Relaxed structures: TaNbMo2C2

In TaNbMo2C2, one Ta atom in 4 was replaced by Sc, Zr or W. All runs used one cell of 24 atoms, in which the atoms and the lattice relaxed.

TaNbMo2C2 (P3m1), relaxed in r2SCAN+D3(BJ):
{"group": "P3m1", "cell": {"a": 3.085, "c": 9.484}, "sites": [["C", "1b", "1/3", "2/3", 0.4957], ["C", "1b", "1/3", "2/3", 0.9981], ["Mo", "1c", "2/3", "1/3", 0.3751], ["Mo", "1c", "2/3", "1/3", 0.8766], ["Nb", "1a", 0, 0, 0.6267], ["Ta", "1a", 0, 0, 0.1278]]}

TaNbMo2C2 (P3m1), relaxed in HSE06:
{"group": "P3m1", "cell": {"a": 3.085, "c": 9.458}, "sites": [["C", "1c", "2/3", "1/3", 0.4957], ["C", "1c", "2/3", "1/3", 0.9971], ["Mo", "1b", "1/3", "2/3", 0.3769], ["Mo", "1b", "1/3", "2/3", 0.8776], ["Nb", "1a", 0, 0, 0.6257], ["Ta", "1a", 0, 0, 0.127]]}

TaNbMo2C2 (P3m1), relaxed in HSE12s:
{"group": "P3m1", "cell": {"a": 3.079, "c": 9.446}, "sites": [["C", "1b", "1/3", "2/3", 0.4957], ["C", "1b", "1/3", "2/3", 0.9969], ["Mo", "1c", "2/3", "1/3", 0.3771], ["Mo", "1c", "2/3", "1/3", 0.8777], ["Nb", "1a", 0, 0, 0.6256], ["Ta", "1a", 0, 0, 0.1269]]}

Sc substituting for Ta in TaNbMo2C2 (P3m1), 1 in 4, relaxed in r2SCAN:
{"group": "P3m1", "cell": {"a": 6.197, "c": 9.587}, "sites": [["C", "1c", "2/3", "1/3", 0.4977], ["C", "1c", "2/3", "1/3", 0.997], ["C", "3d", 0.1666, 0.3333, 0.4961], ["C", "3d", 0.1684, 0.3368, 0.9963], ["Mo", "1b", "1/3", "2/3", 0.3734], ["Mo", "1b", "1/3", "2/3", 0.8717], ["Mo", "3d", 0.3314, 0.1657, 0.8768], ["Mo", "3d", 0.338, 0.169, 0.3796], ["Nb", "1a", 0, 0, 0.6265], ["Nb", "3d", 0.0009, 0.5004, 0.6265], ["Sc", "1a", 0, 0, 0.1346], ["Ta", "3d", 0.0014, 0.5007, 0.1244]]}

Sc substituting for Ta in TaNbMo2C2 (P3m1), 1 in 4, relaxed in PBEsol:
{"group": "P3m1", "cell": {"a": 6.157, "c": 9.535}, "sites": [["C", "1c", "2/3", "1/3", 0.4978], ["C", "1c", "2/3", "1/3", 0.9963], ["C", "3d", 0.1667, 0.3334, 0.496], ["C", "3d", 0.1679, 0.3359, 0.996], ["Mo", "1b", "1/3", "2/3", 0.3743], ["Mo", "1b", "1/3", "2/3", 0.8725], ["Mo", "3d", 0.3315, 0.1658, 0.8768], ["Mo", "3d", 0.3378, 0.1689, 0.3798], ["Nb", "1a", 0, 0, 0.6262], ["Nb", "3d", 0.0008, 0.5004, 0.6265], ["Sc", "1a", 0, 0, 0.1341], ["Ta", "3d", 0.0013, 0.5006, 0.1245]]}

Sc substituting for Ta in TaNbMo2C2 (P3m1), 1 in 4, relaxed in r2SCAN+D3(BJ):
{"group": "P3m1", "cell": {"a": 6.171, "c": 9.55}, "sites": [["C", "1c", "2/3", "1/3", 0.4977], ["C", "1c", "2/3", "1/3", 0.997], ["C", "3d", 0.1666, 0.3333, 0.4961], ["C", "3d", 0.1683, 0.3366, 0.9963], ["Mo", "1b", "1/3", "2/3", 0.3731], ["Mo", "1b", "1/3", "2/3", 0.8714], ["Mo", "3d", 0.3315, 0.1657, 0.8763], ["Mo", "3d", 0.3378, 0.1689, 0.379], ["Nb", "1a", 0, 0, 0.627], ["Nb", "3d", 0.0009, 0.5004, 0.627], ["Sc", "1a", 0, 0, 0.1348], ["Ta", "3d", 0.0013, 0.5007, 0.1249]]}

Sc substituting for Ta in TaNbMo2C2 (P3m1), 1 in 4, relaxed in HSE06:
{"group": "P3m1", "cell": {"a": 6.167, "c": 9.539}, "sites": [["C", "1c", "2/3", "1/3", 0.4981], ["C", "1c", "2/3", "1/3", 0.9959], ["C", "3d", 0.1666, 0.3333, 0.4962], ["C", "3d", 0.1679, 0.3358, 0.9957], ["Mo", "1b", "1/3", "2/3", 0.3751], ["Mo", "1b", "1/3", "2/3", 0.8724], ["Mo", "3d", 0.3313, 0.1656, 0.8772], ["Mo", "3d", 0.3382, 0.1691, 0.3809], ["Nb", "1a", 0, 0, 0.6257], ["Nb", "3d", 0.0008, 0.5004, 0.6258], ["Sc", "1a", 0, 0, 0.1345], ["Ta", "3d", 0.0015, 0.5007, 0.1236]]}

Sc substituting for Ta in TaNbMo2C2 (P3m1), 1 in 4, relaxed in HSE12s:
{"group": "P3m1", "cell": {"a": 6.155, "c": 9.526}, "sites": [["C", "1c", "2/3", "1/3", 0.4981], ["C", "1c", "2/3", "1/3", 0.9957], ["C", "3d", 0.1666, 0.3332, 0.4962], ["C", "3d", 0.1679, 0.3359, 0.9954], ["Mo", "1b", "1/3", "2/3", 0.3753], ["Mo", "1b", "1/3", "2/3", 0.8724], ["Mo", "3d", 0.3313, 0.1657, 0.8774], ["Mo", "3d", 0.3383, 0.1691, 0.3811], ["Nb", "1a", 0, 0, 0.6258], ["Nb", "3d", 0.0008, 0.5004, 0.6257], ["Sc", "1a", 0, 0, 0.1345], ["Ta", "3d", 0.0015, 0.5008, 0.1235]]}

Zr substituting for Ta in TaNbMo2C2 (P3m1), 1 in 4, relaxed in r2SCAN:
{"group": "P3m1", "cell": {"a": 6.215, "c": 9.576}, "sites": [["C", "1c", "2/3", "1/3", 0.4981], ["C", "1c", "2/3", "1/3", 0.9972], ["C", "3d", 0.167, 0.3341, 0.4963], ["C", "3d", 0.1691, 0.3382, 0.9949], ["Mo", "1b", "1/3", "2/3", 0.3743], ["Mo", "1b", "1/3", "2/3", 0.8734], ["Mo", "3d", 0.3331, 0.1666, 0.8766], ["Mo", "3d", 0.337, 0.1685, 0.3798], ["Nb", "1a", 0, 0, 0.6263], ["Nb", "3d", 0.0009, 0.5005, 0.6265], ["Ta", "3d", 0.0008, 0.5004, 0.1251], ["Zr", "1a", 0, 0, 0.1333]]}

Zr substituting for Ta in TaNbMo2C2 (P3m1), 1 in 4, relaxed in PBEsol:
{"group": "P3m1", "cell": {"a": 6.175, "c": 9.526}, "sites": [["C", "1c", "2/3", "1/3", 0.4982], ["C", "1c", "2/3", "1/3", 0.9966], ["C", "3d", 0.1671, 0.3341, 0.4963], ["C", "3d", 0.1687, 0.3375, 0.9945], ["Mo", "1b", "1/3", "2/3", 0.3751], ["Mo", "1b", "1/3", "2/3", 0.8739], ["Mo", "3d", 0.3332, 0.1666, 0.8767], ["Mo", "3d", 0.337, 0.1685, 0.3802], ["Nb", "1a", 0, 0, 0.626], ["Nb", "3d", 0.0009, 0.5004, 0.6264], ["Ta", "3d", 0.0007, 0.5004, 0.1251], ["Zr", "1a", 0, 0, 0.1329]]}

Zr substituting for Ta in TaNbMo2C2 (P3m1), 1 in 4, relaxed in r2SCAN+D3(BJ):
{"group": "P3m1", "cell": {"a": 6.19, "c": 9.54}, "sites": [["C", "1c", "2/3", "1/3", 0.4981], ["C", "1c", "2/3", "1/3", 0.9971], ["C", "3d", 0.167, 0.3341, 0.4964], ["C", "3d", 0.169, 0.3381, 0.9949], ["Mo", "1b", "1/3", "2/3", 0.3739], ["Mo", "1b", "1/3", "2/3", 0.8729], ["Mo", "3d", 0.3331, 0.1666, 0.876], ["Mo", "3d", 0.3369, 0.1685, 0.3793], ["Nb", "1a", 0, 0, 0.6269], ["Nb", "3d", 0.0009, 0.5004, 0.627], ["Ta", "3d", 0.0008, 0.5004, 0.1256], ["Zr", "1a", 0, 0, 0.1335]]}

Zr substituting for Ta in TaNbMo2C2 (P3m1), 1 in 4, relaxed in HSE06:
{"group": "P3m1", "cell": {"a": 6.187, "c": 9.524}, "sites": [["C", "1c", "2/3", "1/3", 0.4982], ["C", "1c", "2/3", "1/3", 0.9962], ["C", "3d", 0.167, 0.334, 0.4964], ["C", "3d", 0.1687, 0.3374, 0.9942], ["Mo", "1b", "1/3", "2/3", 0.3762], ["Mo", "1b", "1/3", "2/3", 0.8743], ["Mo", "3d", 0.3332, 0.1666, 0.8772], ["Mo", "3d", 0.3369, 0.1685, 0.3812], ["Nb", "1a", 0, 0, 0.6256], ["Nb", "3d", 0.0008, 0.5004, 0.6256], ["Ta", "3d", 0.0009, 0.5004, 0.1244], ["Zr", "1a", 0, 0, 0.1323]]}

Zr substituting for Ta in TaNbMo2C2 (P3m1), 1 in 4, relaxed in HSE12s:
{"group": "P3m1", "cell": {"a": 6.175, "c": 9.51}, "sites": [["C", "1c", "2/3", "1/3", 0.4981], ["C", "1c", "2/3", "1/3", 0.996], ["C", "3d", 0.167, 0.334, 0.4964], ["C", "3d", 0.1687, 0.3375, 0.994], ["Mo", "1b", "1/3", "2/3", 0.3764], ["Mo", "1b", "1/3", "2/3", 0.8744], ["Mo", "3d", 0.3332, 0.1666, 0.8774], ["Mo", "3d", 0.3369, 0.1685, 0.3814], ["Nb", "1a", 0, 0, 0.6256], ["Nb", "3d", 0.0008, 0.5004, 0.6256], ["Ta", "3d", 0.0009, 0.5005, 0.1243], ["Zr", "1a", 0, 0, 0.1323]]}

W substituting for Ta in TaNbMo2C2 (P3m1), 1 in 4, relaxed in r2SCAN:
{"group": "P3m1", "cell": {"a": 6.186, "c": 9.482}, "sites": [["C", "1c", "2/3", "1/3", 0.4941], ["C", "1c", "2/3", "1/3", 0.9988], ["C", "3d", 0.1666, 0.3332, 0.4953], ["C", "3d", 0.1666, 0.3332, 0.9994], ["Mo", "1b", "1/3", "2/3", 0.3759], ["Mo", "1b", "1/3", "2/3", 0.8779], ["Mo", "3d", 0.331, 0.1655, 0.3734], ["Mo", "3d", 0.3328, 0.1664, 0.8781], ["Nb", "1a", 0, 0, 0.6265], ["Nb", "3d", 0.5003, 0.0006, 0.6261], ["Ta", "3d", 0.5002, 0.0004, 0.1289], ["W", "1a", 0, 0, 0.1229]]}

W substituting for Ta in TaNbMo2C2 (P3m1), 1 in 4, relaxed in PBEsol:
{"group": "P3m1", "cell": {"a": 6.149, "c": 9.431}, "sites": [["C", "1c", "2/3", "1/3", 0.494], ["C", "1c", "2/3", "1/3", 0.9982], ["C", "3d", 0.1666, 0.3331, 0.9988], ["C", "3d", 0.1666, 0.3332, 0.4954], ["Mo", "1b", "1/3", "2/3", 0.3765], ["Mo", "1b", "1/3", "2/3", 0.878], ["Mo", "3d", 0.3308, 0.1654, 0.3741], ["Mo", "3d", 0.3328, 0.1664, 0.8782], ["Nb", "1a", 0, 0, 0.6265], ["Nb", "3d", 0.5004, 0.0007, 0.626], ["Ta", "3d", 0.5002, 0.0004, 0.1289], ["W", "1a", 0, 0, 0.123]]}

W substituting for Ta in TaNbMo2C2 (P3m1), 1 in 4, relaxed in r2SCAN+D3(BJ):
{"group": "P3m1", "cell": {"a": 6.162, "c": 9.448}, "sites": [["C", "1c", "2/3", "1/3", 0.4942], ["C", "1c", "2/3", "1/3", 0.9987], ["C", "3d", 0.1666, 0.3331, 0.4954], ["C", "3d", 0.1666, 0.3332, 0.9993], ["Mo", "1b", "1/3", "2/3", 0.3756], ["Mo", "1b", "1/3", "2/3", 0.8774], ["Mo", "3d", 0.331, 0.1655, 0.3731], ["Mo", "3d", 0.3328, 0.1664, 0.8776], ["Nb", "1a", 0, 0, 0.6269], ["Nb", "3d", 0.5003, 0.0006, 0.6266], ["Ta", "3d", 0.5002, 0.0004, 0.1292], ["W", "1a", 0, 0, 0.1234]]}

W substituting for Ta in TaNbMo2C2 (P3m1), 1 in 4, relaxed in HSE06:
{"group": "P3m1", "cell": {"a": 6.161, "c": 9.42}, "sites": [["C", "1c", "2/3", "1/3", 0.494], ["C", "1c", "2/3", "1/3", 0.9979], ["C", "3d", 0.1666, 0.3333, 0.4955], ["C", "3d", 0.1667, 0.3333, 0.9984], ["Mo", "1b", "1/3", "2/3", 0.3773], ["Mo", "1b", "1/3", "2/3", 0.8786], ["Mo", "3d", 0.3307, 0.1654, 0.3749], ["Mo", "3d", 0.3328, 0.1664, 0.8788], ["Nb", "1a", 0, 0, 0.6258], ["Nb", "3d", 0.5004, 0.0008, 0.6254], ["Ta", "3d", 0.5003, 0.0006, 0.1284], ["W", "1a", 0, 0, 0.1218]]}

W substituting for Ta in TaNbMo2C2 (P3m1), 1 in 4, relaxed in HSE12s:
{"group": "P3m1", "cell": {"a": 6.148, "c": 9.41}, "sites": [["C", "1c", "2/3", "1/3", 0.4939], ["C", "1c", "2/3", "1/3", 0.9978], ["C", "3d", 0.1666, 0.3332, 0.9983], ["C", "3d", 0.1666, 0.3333, 0.4954], ["Mo", "1b", "1/3", "2/3", 0.3775], ["Mo", "1b", "1/3", "2/3", 0.8788], ["Mo", "3d", 0.3307, 0.1654, 0.3751], ["Mo", "3d", 0.3329, 0.1664, 0.879], ["Nb", "1a", 0, 0, 0.6257], ["Nb", "3d", 0.5004, 0.0008, 0.6253], ["Ta", "3d", 0.5003, 0.0005, 0.1284], ["W", "1a", 0, 0, 0.1216]]}
